Monoclinic K4P3I3 from first principles

K4P3I3 was built from K4P3Br3 (Cm; itself made from K2Se3 by substitution) by replacing Br by I.

Method
Structure relaxed by PBE in the program VASP. Also run on that structure: the hybrid HSE06@PBE (GPAW). Relaxed separately: the machine-learned potential PET-OMAD-S.

Computing times, on virtual CPUs of a shared server
Method | k-points | One run
PBE (VASP) | 4×4×3 | not given
HSE06@PBE (GPAW) | 2×2×2 | 74 s on 4 CPUs
PET-OMAD-S | n/a | under 1 s on 1 CPU
One run is the wall time to compute the 10-atom cell from scratch, at fixed geometry with those k-points, plus any analysis of its bands, orbitals and charges, which differs between methods.

A machine-learned potential finds that this structure, once disturbed, distorts and gains at least 50 meV per atom. Spin-orbit coupling is left out of the properties listed below, though the crystal holds I. The formation energy's elemental references include the I2 molecule and orthorhombic P.

Structure
The crystal is monoclinic (Cm). Its primitive cell in fractional coordinates:
a, b, c = 7.353, 7.353, 9.931 Å; α, β, γ = 75.69°, 75.69°, 71.38°
P 0.8652 0.8652 0.0619
P 0.1048 0.6492 0.0468
P 0.6492 0.1048 0.0468
K 0.9728 0.9728 0.7136
K 0.1137 0.1137 0.1502
K 0.3468 0.3468 0.4121
K 0.5398 0.5398 0.7269
I 0.243 0.243 0.7809
I 0.8308 0.334 0.4426
I 0.334 0.8308 0.4426

Stability
At 0 K, PET-OMAD-S finds a vibration that is very soft or unstable.

Properties
Property | PBE | HSE06@PBE | PET-OMAD-S
Band gap (eV) | 1.92 | 2.68 | n/a
Formation energy (eV/atom) | −0.803 | n/a | −0.754
Volume per atom (Å³) | 48.47 | n/a | 44.20

In PBE the gap is nearly direct; the valence edge is mainly P p and I p; the conduction edge is mainly P p. mBJ in the program VASP has no result, as it failed a test of convergence.